Relaxed structures: NiCuSb2

The amount of Al in NiCuSb2 was varied, by putting it in place of one Ni atom in cells of 36, 24 and 16 atoms. In each cell the atoms and the lattice relaxed.

Al substituting for Ni in NiCuSb2 (P-3m1), 11.1% Al, relaxed in r2SCAN (VASP):
{"group": "R-3m", "cell": {"a": 12.289, "c": 15.371}, "sites": [["Al", "3a", 0, 0, 0], ["Cu", "3b", 0, 0, 0.5], ["Cu", "6c", 0, 0, 0.1635], ["Cu", "18g", 0, 0.3313, 0.5], ["Ni", "6c", 0, 0, 0.3303], ["Ni", "18f", 0, 0.334, 0], ["Sb", "18h", 0.0986, 0.5493, 0.7461], ["Sb", "18h", 0.1099, 0.2198, 0.4061], ["Sb", "18h", 0.1109, 0.2217, 0.7439]]}

Al substituting for Ni in NiCuSb2 (P-3m1), 11.1% Al, relaxed in PBEsol (VASP):
{"group": "R-3m", "cell": {"a": 12.239, "c": 15.184}, "sites": [["Al", "3a", 0, 0, 0], ["Cu", "3b", 0, 0, 0.5], ["Cu", "6c", 0, 0, 0.1636], ["Cu", "18g", 0, 0.3315, 0.5], ["Ni", "6c", 0, 0, 0.3304], ["Ni", "18f", 0, 0.3339, 0], ["Sb", "18h", 0.0984, 0.5492, 0.7469], ["Sb", "18h", 0.1099, 0.2198, 0.4071], ["Sb", "18h", 0.1108, 0.2217, 0.7448]]}

Al substituting for Ni in NiCuSb2 (P-3m1), 11.1% Al, relaxed in LDA (CP2K):
{"group": "R-3m", "cell": {"a": 12.187, "c": 15.06}, "sites": [["Al", "3a", 0, 0, 0], ["Cu", "3b", 0, 0, 0.5], ["Cu", "6c", 0, 0, 0.1639], ["Cu", "18g", 0, 0.3313, 0.5], ["Ni", "6c", 0, 0, 0.3305], ["Ni", "18f", 0, 0.3338, 0], ["Sb", "18h", 0.0995, 0.5497, 0.7473], ["Sb", "18h", 0.1099, 0.2198, 0.4075], ["Sb", "18h", 0.111, 0.222, 0.7452]]}

Al substituting for Ni in NiCuSb2 (P-3m1), 16.7% Al, relaxed in r2SCAN (VASP):
{"group": "P-31m", "cell": {"a": 7.125, "c": 10.25}, "sites": [["Al", "1b", 0, 0, 0.5], ["Cu", "2e", 0, 0, 0.2529], ["Cu", "4h", "1/3", "2/3", 0.2463], ["Ni", "1a", 0, 0, 0], ["Ni", "2c", "1/3", "2/3", 0], ["Ni", "2d", "1/3", "2/3", 0.5], ["Sb", "6k", 0, 0.3316, 0.8885], ["Sb", "6k", 0, 0.3507, 0.3791]]}

Al substituting for Ni in NiCuSb2 (P-3m1), 16.7% Al, relaxed in PBEsol (VASP):
{"group": "P-31m", "cell": {"a": 7.095, "c": 10.128}, "sites": [["Al", "1b", 0, 0, 0.5], ["Cu", "2e", 0, 0, 0.2527], ["Cu", "4h", "1/3", "2/3", 0.2462], ["Ni", "1a", 0, 0, 0], ["Ni", "2c", "1/3", "2/3", 0], ["Ni", "2d", "1/3", "2/3", 0.5], ["Sb", "6k", 0, 0.3314, 0.8873], ["Sb", "6k", 0, 0.351, 0.3777]]}

Al substituting for Ni in NiCuSb2 (P-3m1), 16.7% Al, relaxed in LDA (CP2K):
{"group": "P-31m", "cell": {"a": 7.064, "c": 10.047}, "sites": [["Al", "1b", 0, 0, 0.5], ["Cu", "2e", 0, 0, 0.2523], ["Cu", "4h", "1/3", "2/3", 0.246], ["Ni", "1a", 0, 0, 0], ["Ni", "2c", "1/3", "2/3", 0], ["Ni", "2d", "1/3", "2/3", 0.5], ["Sb", "6k", 0, 0.3314, 0.8867], ["Sb", "6k", 0, 0.3498, 0.3776]]}

Al substituting for Ni in NiCuSb2 (P-3m1), 25% Al, relaxed in r2SCAN (VASP):
{"group": "C2/m", "cell": {"a": 10.269, "b": 8.253, "c": 8.806, "beta": 125.36}, "sites": [["Al", "2b", 0, 0.5, 0], ["Cu", "4h", 0, 0.2497, 0.5], ["Cu", "4i", 0.2493, 0.5, 0.0052], ["Ni", "2a", 0, 0, 0], ["Ni", "4f", 0.25, 0.25, 0.5], ["Sb", "4i", 0.0514, 0, 0.3333], ["Sb", "4i", 0.0602, 0.5, 0.3485], ["Sb", "8j", 0.209, 0.2374, 0.1758]]}

Al substituting for Ni in NiCuSb2 (P-3m1), 25% Al, relaxed in PBEsol (VASP):
{"group": "C2/m", "cell": {"a": 10.141, "b": 8.221, "c": 8.746, "beta": 125.09}, "sites": [["Al", "2b", 0, 0.5, 0], ["Cu", "4h", 0, 0.2484, 0.5], ["Cu", "4i", 0.2493, 0.5, 0.0059], ["Ni", "2a", 0, 0, 0], ["Ni", "4f", 0.25, 0.25, 0.5], ["Sb", "4i", 0.05, 0, 0.3332], ["Sb", "4i", 0.0594, 0.5, 0.3496], ["Sb", "8j", 0.2102, 0.2366, 0.1758]]}

Al substituting for Ni in NiCuSb2 (P-3m1), 25% Al, relaxed in LDA (CP2K):
{"group": "C2/m", "cell": {"a": 10.066, "b": 8.183, "c": 8.697, "beta": 125.05}, "sites": [["Al", "2b", 0, 0.5, 0], ["Cu", "4h", 0, 0.249, 0.5], ["Cu", "4i", 0.2496, 0.5, 0.0057], ["Ni", "2a", 0, 0, 0], ["Ni", "4f", 0.25, 0.25, 0.5], ["Sb", "4i", 0.0495, 0, 0.3335], ["Sb", "4i", 0.0589, 0.5, 0.3482], ["Sb", "8j", 0.2099, 0.2376, 0.1749]]}
